Relaxed structures: InAu2Sb

In InAu2Sb, every Au atom was replaced by Cu or Ag. Each began in the structure of InAu2Sb, and the atoms and the lattice relaxed within its symmetry.

InAu2Sb (R-3m), relaxed in WC (Quantum ESPRESSO):
{"group": "R-3m", "cell": {"a": 4.16, "c": 17.942}, "sites": [["Au", "6c", 0, 0, 0.2504], ["In", "3a", 0, 0, 0], ["Sb", "3b", 0, 0, 0.5]]}

InAu2Sb (R-3m), relaxed in MS0 (VASP):
{"group": "R-3m", "cell": {"a": 4.134, "c": 17.974}, "sites": [["Au", "6c", 0, 0, 0.2496], ["In", "3a", 0, 0, 0], ["Sb", "3b", 0, 0, 0.5]]}

InAu2Sb (R-3m), relaxed in r2SCAN+rVV10 (VASP):
{"group": "R-3m", "cell": {"a": 4.176, "c": 17.908}, "sites": [["Au", "6c", 0, 0, 0.2503], ["In", "3a", 0, 0, 0], ["Sb", "3b", 0, 0, 0.5]]}

InCu2Sb (R-3m), unstable to distortion according to a learned potential, relaxed in PBEsol (our DFT code):
{"group": "R-3m", "cell": {"a": 4.098, "c": 15.42}, "sites": [["Cu", "6c", 0, 0, 0.246], ["In", "3a", 0, 0, 0], ["Sb", "3b", 0, 0, 0.5]]}

InCu2Sb (R-3m), unstable to distortion according to a learned potential, relaxed in MS0 (VASP):
{"group": "R-3m", "cell": {"a": 4.069, "c": 15.602}, "sites": [["Cu", "6c", 0, 0, 0.2455], ["In", "3a", 0, 0, 0], ["Sb", "3b", 0, 0, 0.5]]}

InCu2Sb (R-3m), unstable to distortion according to a learned potential, relaxed in r2SCAN+rVV10 (VASP):
{"group": "R-3m", "cell": {"a": 4.096, "c": 15.718}, "sites": [["Cu", "6c", 0, 0, 0.2452], ["In", "3a", 0, 0, 0], ["Sb", "3b", 0, 0, 0.5]]}

InCu2Sb (R-3m), unstable to distortion according to a learned potential, relaxed in HSE06 (our DFT code) (doubtful: it relaxed to a cell whose proportions differ from the given one's by over 8%):
{"group": "R-3m", "cell": {"a": 4.247, "c": 15.048}, "sites": [["Cu", "6c", 0, 0, 0.2394], ["In", "3a", 0, 0, 0], ["Sb", "3b", 0, 0, 0.5]]}

InAg2Sb (R-3m), unstable to distortion according to a learned potential, relaxed in PBEsol (our DFT code):
{"group": "R-3m", "cell": {"a": 4.7, "c": 13.424}, "sites": [["Ag", "6c", 0, 0, 0.2658], ["In", "3a", 0, 0, 0], ["Sb", "3b", 0, 0, 0.5]]}

InAg2Sb (R-3m), unstable to distortion according to a learned potential, relaxed in WC (Quantum ESPRESSO):
{"group": "R-3m", "cell": {"a": 4.687, "c": 13.576}, "sites": [["Ag", "6c", 0, 0, 0.2663], ["In", "3a", 0, 0, 0], ["Sb", "3b", 0, 0, 0.5]]}

InAg2Sb (R-3m), unstable to distortion according to a learned potential, relaxed in MS0 (VASP):
{"group": "R-3m", "cell": {"a": 4.634, "c": 13.995}, "sites": [["Ag", "6c", 0, 0, 0.2665], ["In", "3a", 0, 0, 0], ["Sb", "3b", 0, 0, 0.5]]}

InAg2Sb (R-3m), unstable to distortion according to a learned potential, relaxed in r2SCAN+rVV10 (VASP):
{"group": "R-3m", "cell": {"a": 4.67, "c": 13.996}, "sites": [["Ag", "6c", 0, 0, 0.2655], ["In", "3a", 0, 0, 0], ["Sb", "3b", 0, 0, 0.5]]}

InAg2Sb (R-3m), unstable to distortion according to a learned potential, relaxed in HSE06 (our DFT code) (doubtful: it relaxed to a cell whose proportions differ from the given one's by over 8%):
{"group": "R-3m", "cell": {"a": 4.823, "c": 13.368}, "sites": [["Ag", "6c", 0, 0, 0.2616], ["In", "3a", 0, 0, 0], ["Sb", "3b", 0, 0, 0.5]]}
